Relaxed structures: YScInN3

Films of YScInN3 with (110) faces were cut to different thicknesses. Each has the bulk's composition, and bare surfaces. The in-plane lattice was held at the bulk's, and all atoms relaxed.

The (110) surface of YScInN3 (I4mm), 4.7 Å film, relaxed in PBE (GPAW):
12
Lattice="7.4536 0.0004 0 -1.494 4.476 0 0 0 15.3648" pbc="T T F"
Y 2.211 0.738 6.464
N 5.889 4.453 6.481
N 4.477 1.494 6.624
In 6.665 2.224 6.569
N 1.597 3.02 6.593
Sc 3.746 3.738 6.645
Sc 4.493 1.5 8.72
N 3.73 3.732 8.74
N 2.344 0.782 8.772
In 5.918 4.462 8.795
N 6.636 2.215 8.884
Y 1.464 2.976 8.901

The (110) surface of YScInN3 (I4mm), 7.1 Å film, relaxed in PBE (GPAW):
18
Lattice="7.4536 0.0004 0 -1.494 4.476 0 0 0 17.7296" pbc="T T F"
Y 2.248 0.75 6.457
N 1.663 3.043 6.519
N 5.901 4.457 6.542
N 4.477 1.494 6.648
In 6.612 2.207 6.553
Sc 3.733 3.733 6.703
N 2.318 0.774 8.865
Sc 4.47 1.492 8.865
N 6.637 2.215 8.865
Y 1.415 2.96 8.865
N 3.707 3.724 8.865
In 5.942 4.471 8.865
Sc 3.733 3.733 11.027
N 4.477 1.494 11.081
In 6.612 2.207 11.176
N 1.663 3.043 11.211
N 5.901 4.457 11.187
Y 2.248 0.75 11.272

The (110) surface of YScInN3 (I4mm), 9.5 Å film, relaxed in PBE (GPAW):
24
Lattice="7.4536 0.0004 0 -1.494 4.476 0 0 0 20.0944" pbc="T T F"
Y 2.256 0.753 6.452
N 1.658 3.041 6.526
N 5.899 4.456 6.54
In 6.62 2.21 6.568
N 4.491 1.499 6.682
Sc 3.742 3.736 6.72
N 2.333 0.779 8.81
Sc 4.472 1.493 8.893
N 6.64 2.216 8.913
Y 1.437 2.967 8.859
N 3.709 3.725 8.879
In 5.914 4.461 8.854
Y 2.184 0.729 11.235
N 4.456 1.487 11.216
In 6.661 2.223 11.24
Sc 3.725 3.731 11.201
N 5.893 4.454 11.181
N 1.586 3.017 11.285
Sc 4.489 1.498 13.374
N 3.744 3.737 13.412
In 5.873 4.448 13.526
N 2.405 0.803 13.568
N 6.646 2.218 13.554
Y 1.509 2.991 13.643
